Relaxed structures: PbSn3O4

Sheets with different numbers of (001) layers were taken from layered PbSn3O4, stacked as in the bulk. Indices refer to the conventional cell of the ordered crystal (Pmm2). On the tetragonal axes of the simpler crystal in which Sn and Pb aren't told apart, (001) is of the type {001}. Each sheet stands free in vacuum, and its atoms and in-plane lattice relaxed.

A sheet of PbSn3O4 (Pmm2), 1 layer, relaxed in PBE+D3(BJ) (VASP):
8
Lattice="7.2839 0 0 0 4.082 0 0 0 15.4069" pbc="T T F"
Pb 3.642 0 6.513
Sn 0 0 6.626
O 0 2.041 7.633
O 3.642 2.041 7.691
O 1.759 0 7.906
O 5.525 0 7.906
Sn 1.808 2.041 8.948
Sn 5.476 2.041 8.948
